Relaxed structures: ZrPtS3Te

In ZrPtS3Te, one Pt atom in 4 was replaced by V, Fe or Sb. All runs used one cell of 24 atoms, in which the atoms and the lattice relaxed.

ZrPtS3Te (P3m1), relaxed in rVV10:
{"group": "P3m1", "cell": {"a": 3.772, "c": 11.407}, "sites": [["Pt", "1b", "1/3", "2/3", 0.517], ["S", "1a", 0, 0, 0.8659], ["S", "1c", "2/3", "1/3", 0.1172], ["S", "1c", "2/3", "1/3", 0.6259], ["Te", "1a", 0, 0, 0.3844], ["Zr", "1b", "1/3", "2/3", 0.9896]]}

V substituting for Pt in ZrPtS3Te (P3m1), 1 in 4, spin-polarized, relaxed in r2SCAN+rVV10:
{"group": "P3m1", "cell": {"a": 7.365, "c": 11.734}, "sites": [["Pt", "3d", 0.5007, 0.0013, 0.5143], ["S", "1b", "1/3", "2/3", 0.8681], ["S", "1c", "2/3", "1/3", 0.1126], ["S", "1c", "2/3", "1/3", 0.6183], ["S", "3d", 0.1667, 0.3334, 0.1139], ["S", "3d", 0.1677, 0.3355, 0.6227], ["S", "3d", 0.3328, 0.1664, 0.8675], ["Te", "1b", "1/3", "2/3", 0.3863], ["Te", "3d", 0.3261, 0.1631, 0.385], ["V", "1a", 0, 0, 0.5464], ["Zr", "1a", 0, 0, 0.9898], ["Zr", "3d", 0.5002, 0.0004, 0.9894]]}

V substituting for Pt in ZrPtS3Te (P3m1), 1 in 4, spin-polarized, relaxed in rVV10:
{"group": "P3m1", "cell": {"a": 7.451, "c": 11.651}, "sites": [["Pt", "3d", 0.5013, 0.0025, 0.5136], ["S", "1b", "1/3", "2/3", 0.8663], ["S", "1c", "2/3", "1/3", 0.1158], ["S", "1c", "2/3", "1/3", 0.6211], ["S", "3d", 0.1644, 0.3288, 0.6249], ["S", "3d", 0.1667, 0.3334, 0.1168], ["S", "3d", 0.3332, 0.1666, 0.8662], ["Te", "1b", "1/3", "2/3", 0.3801], ["Te", "3d", 0.3206, 0.1603, 0.381], ["V", "1a", 0, 0, 0.5493], ["Zr", "1a", 0, 0, 0.9901], ["Zr", "3d", 0.5003, 0.0005, 0.99]]}

Fe substituting for Pt in ZrPtS3Te (P3m1), 1 in 4, spin-polarized, relaxed in r2SCAN+rVV10:
{"group": "P3m1", "cell": {"a": 7.376, "c": 11.666}, "sites": [["Fe", "1a", 0, 0, 0.5417], ["Pt", "3d", 0.5003, 0.0006, 0.515], ["S", "1b", "1/3", "2/3", 0.8675], ["S", "1c", "2/3", "1/3", 0.113], ["S", "1c", "2/3", "1/3", 0.6202], ["S", "3d", 0.1667, 0.3334, 0.1144], ["S", "3d", 0.1683, 0.3367, 0.622], ["S", "3d", 0.3327, 0.1664, 0.8668], ["Te", "1b", "1/3", "2/3", 0.3864], ["Te", "3d", 0.3295, 0.1647, 0.3866], ["Zr", "1a", 0, 0, 0.9896], ["Zr", "3d", 0.5001, 0.0003, 0.989]]}

Fe substituting for Pt in ZrPtS3Te (P3m1), 1 in 4, spin-polarized, relaxed in rVV10:
{"group": "P3m1", "cell": {"a": 7.469, "c": 11.45}, "sites": [["Fe", "1a", 0, 0, 0.5315], ["Pt", "3d", 0.5005, 0.001, 0.517], ["S", "1b", "1/3", "2/3", 0.8633], ["S", "1c", "2/3", "1/3", 0.1179], ["S", "1c", "2/3", "1/3", 0.6257], ["S", "3d", 0.1596, 0.3192, 0.6228], ["S", "3d", 0.1667, 0.3335, 0.1174], ["S", "3d", 0.3333, 0.1667, 0.8638], ["Te", "1b", "1/3", "2/3", 0.382], ["Te", "3d", 0.318, 0.159, 0.3867], ["Zr", "1a", 0, 0, 0.9889], ["Zr", "3d", 0.5001, 0.0002, 0.9892]]}

Sb substituting for Pt in ZrPtS3Te (P3m1), 1 in 4, relaxed in r2SCAN+rVV10:
{"group": "P3m1", "cell": {"a": 7.423, "c": 11.816}, "sites": [["Pt", "3d", 0.0006, 0.5003, 0.5138], ["S", "1b", "1/3", "2/3", 0.8718], ["S", "1c", "2/3", "1/3", 0.1113], ["S", "1c", "2/3", "1/3", 0.6172], ["S", "3d", 0.1667, 0.3334, 0.114], ["S", "3d", 0.1803, 0.3607, 0.6287], ["S", "3d", 0.3321, 0.166, 0.8702], ["Sb", "1a", 0, 0, 0.5323], ["Te", "1b", "1/3", "2/3", 0.386], ["Te", "3d", 0.3503, 0.1751, 0.3793], ["Zr", "1a", 0, 0, 0.9918], ["Zr", "3d", 0.5001, 0.0002, 0.9904]]}

Sb substituting for Pt in ZrPtS3Te (P3m1), 1 in 4, relaxed in rVV10:
{"group": "P3m1", "cell": {"a": 7.533, "c": 11.724}, "sites": [["Pt", "3d", 0.0006, 0.5003, 0.5144], ["S", "1b", "1/3", "2/3", 0.8705], ["S", "1c", "2/3", "1/3", 0.1122], ["S", "1c", "2/3", "1/3", 0.621], ["S", "3d", 0.1667, 0.3334, 0.1154], ["S", "3d", 0.1812, 0.3624, 0.6327], ["S", "3d", 0.3318, 0.1659, 0.8684], ["Sb", "1a", 0, 0, 0.5342], ["Te", "1b", "1/3", "2/3", 0.3821], ["Te", "3d", 0.3489, 0.1745, 0.3755], ["Zr", "1a", 0, 0, 0.9915], ["Zr", "3d", 0.5001, 0.0003, 0.9898]]}
